Relaxed structures: Ti2WAl

In Ti2WAl, every Ti atom was replaced by Co or Mo. Each began in the structure of Ti2WAl, and the atoms and the lattice relaxed within its symmetry.

Ti2WAl (P4/mmm), relaxed in MS-PBEl (VASP):
{"group": "P4/mmm", "cell": {"a": 3.249, "c": 6.122}, "sites": [["Al", "1d", 0.5, 0.5, 0.5], ["Ti", "2g", 0, 0, 0.2366], ["W", "1c", 0.5, 0.5, 0]]}

Co2WAl (P4/mmm), relaxed in LDA (GPAW):
{"group": "P4/mmm", "cell": {"a": 2.68, "c": 6.495}, "sites": [["Al", "1d", 0.5, 0.5, 0.5], ["Co", "2g", 0, 0, 0.2694], ["W", "1c", 0.5, 0.5, 0]]}

Co2WAl (P4/mmm), relaxed in MS-PBEl (VASP):
{"group": "P4/mmm", "cell": {"a": 2.704, "c": 6.569}, "sites": [["Al", "1d", 0.5, 0.5, 0.5], ["Co", "2g", 0, 0, 0.2706], ["W", "1c", 0.5, 0.5, 0]]}

Mo2WAl (P4/mmm), relaxed in LDA (GPAW):
{"group": "P4/mmm", "cell": {"a": 3.206, "c": 5.806}, "sites": [["Al", "1d", 0.5, 0.5, 0.5], ["Mo", "2g", 0, 0, 0.252], ["W", "1c", 0.5, 0.5, 0]]}

Mo2WAl (P4/mmm), relaxed in MS-PBEl (VASP):
{"group": "P4/mmm", "cell": {"a": 3.26, "c": 5.813}, "sites": [["Al", "1d", 0.5, 0.5, 0.5], ["Mo", "2g", 0, 0, 0.2528], ["W", "1c", 0.5, 0.5, 0]]}

Mo2WAl (P4/mmm), held on the lattice of Ti2WAl, relaxed in r2SCAN (VASP):
{"group": "P4/mmm", "cell": {"a": 3.251, "c": 6.103}, "sites": [["Al", "1d", 0.5, 0.5, 0.5], ["Mo", "2g", 0, 0, 0.2471], ["W", "1c", 0.5, 0.5, 0]]}

Mo2WAl (P4/mmm), held on the lattice of Ti2WAl, relaxed in PBEsol (Quantum ESPRESSO):
{"group": "P4/mmm", "cell": {"a": 3.225, "c": 6.05}, "sites": [["Al", "1d", 0.5, 0.5, 0.5], ["Mo", "2g", 0, 0, 0.2468], ["W", "1c", 0.5, 0.5, 0]]}

Mo2WAl (P4/mmm), held on the lattice of Ti2WAl, relaxed in LDA (GPAW):
{"group": "P4/mmm", "cell": {"a": 3.197, "c": 5.994}, "sites": [["Al", "1d", 0.5, 0.5, 0.5], ["Mo", "2g", 0, 0, 0.2472], ["W", "1c", 0.5, 0.5, 0]]}

Mo2WAl (P4/mmm), held on the lattice of Ti2WAl, relaxed in MS-PBEl (VASP):
{"group": "P4/mmm", "cell": {"a": 3.249, "c": 6.123}, "sites": [["Al", "1d", 0.5, 0.5, 0.5], ["Mo", "2g", 0, 0, 0.2437], ["W", "1c", 0.5, 0.5, 0]]}
